Relaxed structures: KNbO3

In KNbO3, one Nb atom in 6 was replaced by Mo or Hf. All runs used one cell of 30 atoms, in which the atoms and the lattice relaxed.

Mo substituting for Nb in KNbO3 (P4mm), 1 in 6, relaxed in PBEsol:
30
Lattice="-3.9853 3.9695 3.9729 -3.9853 -3.9695 3.9729 3.9826 0 7.9433" pbc="T T T"
K 0.009 0.003 0.055
Nb -2.026 -1.985 2.03
O -1.987 0.001 2.051
K -3.976 -0.003 4.028
K 0.004 -0.001 4.024
O -1.99 1.985 4.026
O -1.999 -1.985 4.073
Nb -5.908 -1.985 6.017
O -3.958 -1.985 6.008
Mo -1.94 -1.985 6.008
O -0.064 -1.985 6.008
O -5.972 -0.001 6.024
O -1.998 -0.04 6.01
O 1.971 -0.003 5.998
O -3.986 1.985 6.019
Nb -2.025 1.985 6.009
O -0.013 1.985 6.003
O -2 -1.985 7.945
K -3.981 0.001 7.996
K 0 -0.005 7.992
O -2.003 1.985 7.996
Nb -2.028 -1.985 9.99
O -0.009 -1.985 9.981
O -5.983 0.04 9.983
O -2.014 0.003 9.971
Nb -1.922 1.985 9.976
O -0.01 1.985 9.983
O -1.995 -1.985 11.961
K -3.985 0.005 11.965
O -2.007 1.985 11.975

Hf substituting for Nb in KNbO3 (P4mm), 1 in 6, spin-polarized, relaxed in PBEsol:
30
Lattice="-4.0071 4.0056 4.0369 -4.0071 -4.0056 4.0369 4.0094 0 8.0761" pbc="T T T"
K -0.005 -0.007 0.023
Nb -2.02 -2.003 2.035
O -2.027 0.003 2.072
O -1.997 -2.003 4.031
K -4.012 0.007 4.06
K -0.003 -0.011 4.059
O -2.004 2.003 4.12
Nb -2.018 2.003 6.017
O -4.077 -2.003 6.142
Hf -2.004 -2.003 6.064
O -6.034 -0.003 6.109
O -4.005 2.003 6.12
O 0.021 2.003 6.135
O 2.031 0.008 6.154
O -1.996 0.058 6.158
K -4.011 0.011 8.096
K 0.005 0.001 8.106
O -2.007 -2.003 8.201
O -1.98 2.003 8.185
Nb -2.019 -2.003 10.082
Nb -2.004 2.003 10.083
O -0.001 -2.003 10.165
O -6.003 -0.058 10.195
O -1.976 -0.008 10.191
O -3.935 2.003 10.183
O 0.009 2.003 10.199
K -4.002 -0.001 12.143
O -2.02 -2.003 12.198
O -1.988 2.003 12.206
Nb -2 -2.003 14.099
